Relaxed structures: GaAl2B3N6

One point defect at a time was put into GaAl2B3N6: B-on-Al antisite (site 1 of 2); Ga-on-Al antisite (site 2 of 2). The perfect cell has 24 atoms. Its lattice was held, and the atoms relaxed.

GaAl2B3N6 (Pm), relaxed in HSE06 (VASP):
{"group": "Pm", "cell": {"a": 4.984, "b": 2.819, "c": 6.886, "beta": 90.4}, "sites": [["Al", "1a", 0.0154, 0, 0.9852], ["Al", "1a", 0.6543, 0, 0.6815], ["B", "1a", 0.3169, 0, 0.33], ["B", "1b", 0.1749, 0.5, 0.6563], ["B", "1b", 0.4861, 0.5, 0.0104], ["Ga", "1b", 0.8259, 0.5, 0.3344], ["N", "1a", 0.0369, 0, 0.2469], ["N", "1a", 0.3149, 0, 0.5634], ["N", "1a", 0.639, 0, 0.9497], ["N", "1b", 0.2091, 0.5, 0.887], ["N", "1b", 0.4592, 0.5, 0.2452], ["N", "1b", 0.8674, 0.5, 0.6102]]}

GaAl2B3N6 (Pm), relaxed in PBEsol (ABINIT):
{"group": "Pm", "cell": {"a": 5.006, "b": 2.821, "c": 6.905, "beta": 90.37}, "sites": [["Al", "1a", 0.0142, 0, 0.9848], ["Al", "1a", 0.6546, 0, 0.6812], ["B", "1a", 0.3171, 0, 0.3302], ["B", "1b", 0.1761, 0.5, 0.6563], ["B", "1b", 0.4856, 0.5, 0.0104], ["Ga", "1b", 0.8247, 0.5, 0.3345], ["N", "1a", 0.0373, 0, 0.2471], ["N", "1a", 0.3152, 0, 0.563], ["N", "1a", 0.6379, 0, 0.9502], ["N", "1b", 0.2099, 0.5, 0.8865], ["N", "1b", 0.458, 0.5, 0.2453], ["N", "1b", 0.8694, 0.5, 0.6105]]}

GaAl2B3N6 (Pm), relaxed in r2SCAN (VASP):
{"group": "Pm", "cell": {"a": 5.0, "b": 2.834, "c": 6.914, "beta": 90.43}, "sites": [["Al", "1b", 0.0149, 0.5, 0.9857], ["Al", "1b", 0.6552, 0.5, 0.6808], ["B", "1a", 0.174, 0, 0.6571], ["B", "1a", 0.486, 0, 0.01], ["B", "1b", 0.3166, 0.5, 0.3304], ["Ga", "1a", 0.8263, 0, 0.3344], ["N", "1a", 0.2072, 0, 0.8878], ["N", "1a", 0.4598, 0, 0.2448], ["N", "1a", 0.8669, 0, 0.61], ["N", "1b", 0.0373, 0.5, 0.2468], ["N", "1b", 0.316, 0.5, 0.5638], ["N", "1b", 0.6398, 0.5, 0.9483]]}

A neutral B-on-Al antisite (site 1 of 2) in GaAl2B3N6 (Pm), 24-atom cell, relaxed in HSE06 (VASP):
24
Lattice="0 -5.6371 0 -4.9836 -2.8185 0.017 0.024 -2.8185 -6.8861" pbc="T T T"
B -0.26 -5.637 -6.827
Al -0.03 -2.819 -6.799
N -3.143 -8.456 -6.53
N -3.147 -5.637 -6.535
N -0.909 -6.922 -6.186
N -0.909 -4.352 -6.186
Al -3.267 -8.456 -4.697
Al -3.235 -5.637 -4.679
B -0.811 -7.007 -4.533
B -0.811 -4.268 -4.533
N -4.294 -7.035 -4.142
N -4.294 -4.239 -4.142
N -1.532 -5.637 -3.898
N -1.526 -2.819 -3.905
B -1.578 -5.637 -2.282
Ga -4.148 -7.017 -2.235
Ga -4.148 -4.257 -2.235
B -1.596 -2.819 -2.233
N -2.303 -7.046 -1.698
N -0.195 -5.637 -1.708
N -2.303 -4.228 -1.698
N -0.228 -2.819 -1.484
B -2.428 -4.222 -0.091
B -2.428 -1.415 -0.091

A neutral B-on-Al antisite (site 1 of 2) in GaAl2B3N6 (Pm), 24-atom cell, relaxed in PBEsol (ABINIT):
24
Lattice="0 -5.6422 0 -5.0061 -2.8211 0.0158 0.0225 -2.8211 -6.9047" pbc="T T T"
B -0.262 -5.642 -6.842
Al -0.026 -2.821 -6.815
N -3.153 -8.463 -6.552
N -3.157 -5.642 -6.558
N -0.917 -6.928 -6.199
N -0.917 -4.357 -6.199
Al -3.284 -8.463 -4.708
Al -3.251 -5.642 -4.691
B -0.822 -7.014 -4.545
B -0.822 -4.271 -4.545
N -4.323 -7.041 -4.156
N -4.323 -4.243 -4.156
N -1.541 -5.642 -3.907
N -1.534 -2.821 -3.913
B -1.586 -5.642 -2.291
Ga -4.162 -7.021 -2.243
Ga -4.162 -4.264 -2.243
B -1.604 -2.821 -2.243
N -2.308 -7.052 -1.705
N -0.197 -5.642 -1.716
N -2.308 -4.232 -1.705
N -0.233 -2.821 -1.484
B -2.438 -4.227 -0.092
B -2.438 -1.416 -0.092

A neutral B-on-Al antisite (site 1 of 2) in GaAl2B3N6 (Pm), 24-atom cell, relaxed in r2SCAN (VASP):
24
Lattice="0 -5.6674 0 -5.0002 -2.8337 0.0185 0.0261 -2.8337 -6.9139" pbc="T T T"
B -0.296 -5.667 -6.859
Al -0.026 -2.834 -6.829
N -3.162 -5.667 -6.552
N -3.114 -8.501 -6.546
N -0.9 -6.958 -6.214
N -0.9 -4.377 -6.214
Al -3.273 -8.501 -4.714
Al -3.248 -5.667 -4.694
B -0.806 -7.04 -4.552
B -0.806 -4.294 -4.552
N -4.302 -7.075 -4.159
N -4.302 -4.26 -4.159
N -1.539 -5.667 -3.917
N -1.533 -2.834 -3.919
B -1.581 -5.667 -2.295
Ga -4.165 -7.054 -2.243
Ga -4.165 -4.281 -2.243
B -1.605 -2.834 -2.246
N -2.314 -7.084 -1.704
N -0.2 -5.667 -1.713
N -2.314 -4.251 -1.704
N -0.234 -2.834 -1.488
B -2.439 -7.079 -0.091
B -2.439 -4.256 -0.091

A neutral Ga-on-Al antisite (site 2 of 2) in GaAl2B3N6 (Pm), 24-atom cell, relaxed in HSE06 (VASP):
24
Lattice="0 -5.6371 0 -4.9836 -2.8185 0.017 0.024 -2.8185 -6.8861" pbc="T T T"
Al -0.055 -8.456 -6.78
Al -0.052 -5.637 -6.783
N -3.158 -5.637 -6.574
N -3.16 -8.456 -6.531
N -1.02 -7.045 -6.103
N -1.02 -4.229 -6.103
Al -3.242 -8.456 -4.683
Ga -3.24 -5.637 -4.682
B -0.856 -7.041 -4.513
B -0.856 -4.233 -4.513
N -4.328 -7.079 -4.168
N -4.328 -4.195 -4.168
N -1.527 -5.637 -3.868
N -1.557 -2.819 -3.874
Ga -4.112 -7.05 -2.279
B -1.57 -5.637 -2.265
Ga -4.112 -4.224 -2.279
B -1.57 -2.819 -2.272
N -2.281 -7.043 -1.688
N -0.184 -5.637 -1.689
N -2.281 -4.231 -1.688
N -0.179 -2.819 -1.699
B -2.418 -4.228 -0.074
B -2.418 -1.409 -0.074

A neutral Ga-on-Al antisite (site 2 of 2) in GaAl2B3N6 (Pm), 24-atom cell, relaxed in PBEsol (ABINIT):
24
Lattice="0 -5.6422 0 -5.0061 -2.8211 0.0158 0.0225 -2.8211 -6.9047" pbc="T T T"
Al -0.048 -5.642 -6.798
Al -0.05 -2.821 -6.796
N -3.17 -8.463 -6.553
N -3.167 -5.642 -6.595
N -1.03 -7.052 -6.116
N -1.03 -4.233 -6.116
Al -3.258 -8.463 -4.694
Ga -3.259 -5.642 -4.693
B -0.867 -7.048 -4.526
B -0.867 -4.236 -4.526
N -4.358 -7.086 -4.182
N -4.358 -4.199 -4.182
N -1.537 -5.642 -3.877
N -1.566 -2.821 -3.883
Ga -4.125 -7.057 -2.287
B -1.58 -5.642 -2.273
Ga -4.125 -4.228 -2.287
B -1.579 -2.821 -2.28
N -2.287 -7.05 -1.694
N -0.188 -5.642 -1.696
N -2.287 -4.235 -1.694
N -0.182 -2.821 -1.705
B -2.426 -4.233 -0.074
B -2.426 -1.409 -0.074

A neutral Ga-on-Al antisite (site 2 of 2) in GaAl2B3N6 (Pm), 24-atom cell, relaxed in r2SCAN (VASP):
24
Lattice="0 -5.6674 0 -5.0002 -2.8337 0.0185 0.0261 -2.8337 -6.9139" pbc="T T T"
Al -0.051 -8.501 -6.809
Al -0.048 -5.667 -6.814
N -3.17 -5.667 -6.596
N -3.173 -8.501 -6.548
N -1.013 -7.083 -6.133
N -1.013 -4.252 -6.133
Al -3.255 -8.501 -4.696
Ga -3.253 -5.667 -4.696
B -0.853 -7.078 -4.536
B -0.853 -4.257 -4.536
N -4.342 -7.12 -4.182
N -4.342 -4.215 -4.182
N -1.532 -5.667 -3.884
N -1.567 -2.834 -3.892
Ga -4.126 -7.088 -2.287
B -1.572 -5.667 -2.275
Ga -4.126 -4.247 -2.287
B -1.573 -2.834 -2.284
N -2.291 -7.08 -1.692
N -0.186 -5.667 -1.694
N -2.291 -4.255 -1.692
N -0.181 -2.834 -1.705
B -2.425 -4.251 -0.072
B -2.425 -1.416 -0.072
